Relaxed structures: TiCoSb

In TiCoSb, one Sb atom in 8 was replaced by Sn, Te or Pb. All runs used one cell of 24 atoms, in which the atoms and the lattice relaxed.

TiCoSb (F-43m), relaxed in TPSS (VASP):
{"group": "F-43m", "cell": {"a": 5.846}, "sites": [["Co", "4d", 0.25, 0.25, 0.75], ["Sb", "4b", 0, 0, 0.5], ["Ti", "4a", 0, 0, 0]]}

Sn substituting for Sb in TiCoSb (F-43m), 1 in 8, spin-polarized, relaxed in PBEsol (VASP):
{"group": "F-43m", "cell": {"a": 11.648}, "sites": [["Co", "16e", 0.1238, 0.1238, 0.6238], ["Co", "16e", 0.1249, 0.1249, 0.1249], ["Sb", "4c", 0.25, 0.25, 0.25], ["Sb", "24f", 0, 0, 0.2497], ["Sn", "4d", 0.25, 0.25, 0.75], ["Ti", "4a", 0, 0, 0], ["Ti", "4b", 0, 0, 0.5], ["Ti", "24g", 0.0003, 0.25, 0.75]]}

Sn substituting for Sb in TiCoSb (F-43m), 1 in 8, spin-polarized, relaxed in TPSS (VASP) (doubtful):
{"group": "F-43m", "cell": {"a": 11.707}, "sites": [["Co", "16e", 0.1239, 0.1239, 0.6239], ["Co", "16e", 0.1249, 0.1249, 0.1249], ["Sb", "4c", 0.25, 0.25, 0.25], ["Sb", "24f", 0, 0, 0.2497], ["Sn", "4d", 0.25, 0.25, 0.75], ["Ti", "4a", 0, 0, 0], ["Ti", "4b", 0, 0, 0.5], ["Ti", "24g", 0.0001, 0.25, 0.75]]}

Te substituting for Sb in TiCoSb (F-43m), 1 in 8, relaxed in PBEsol (VASP):
{"group": "F-43m", "cell": {"a": 11.637}, "sites": [["Co", "16e", 0.1253, 0.1253, 0.1253], ["Co", "16e", 0.1261, 0.1261, 0.6261], ["Sb", "4c", 0.25, 0.25, 0.25], ["Sb", "24f", 0, 0, 0.2498], ["Te", "4d", 0.25, 0.25, 0.75], ["Ti", "4a", 0, 0, 0], ["Ti", "4b", 0, 0, 0.5], ["Ti", "24g", 0.0016, 0.25, 0.25]]}

Te substituting for Sb in TiCoSb (F-43m), 1 in 8, relaxed in TPSS (VASP):
{"group": "F-43m", "cell": {"a": 11.697}, "sites": [["Co", "16e", 0.1253, 0.1253, 0.1253], ["Co", "16e", 0.1259, 0.1259, 0.6259], ["Sb", "4c", 0.25, 0.25, 0.25], ["Sb", "24f", 0, 0, 0.2498], ["Te", "4d", 0.25, 0.25, 0.75], ["Ti", "4a", 0, 0, 0], ["Ti", "4b", 0, 0, 0.5], ["Ti", "24g", 0.0017, 0.25, 0.25]]}

Pb substituting for Sb in TiCoSb (F-43m), 1 in 8, spin-polarized, relaxed in PBEsol (VASP):
{"group": "F-43m", "cell": {"a": 11.671}, "sites": [["Co", "16e", 0.1222, 0.1222, 0.6222], ["Co", "16e", 0.1251, 0.1251, 0.1251], ["Pb", "4d", 0.25, 0.25, 0.75], ["Sb", "4c", 0.25, 0.25, 0.25], ["Sb", "24f", 0, 0, 0.2495], ["Ti", "4a", 0, 0, 0], ["Ti", "4b", 0, 0, 0.5], ["Ti", "24g", 0.0014, 0.25, 0.25]]}

Pb substituting for Sb in TiCoSb (F-43m), 1 in 8, spin-polarized, relaxed in TPSS (VASP):
{"group": "F-43m", "cell": {"a": 11.73}, "sites": [["Co", "16e", 0.1224, 0.1224, 0.6224], ["Co", "16e", 0.1251, 0.1251, 0.1251], ["Pb", "4d", 0.25, 0.25, 0.75], ["Sb", "4c", 0.25, 0.25, 0.25], ["Sb", "24f", 0, 0, 0.2495], ["Ti", "4a", 0, 0, 0], ["Ti", "4b", 0, 0, 0.5], ["Ti", "24g", 0.0015, 0.25, 0.25]]}
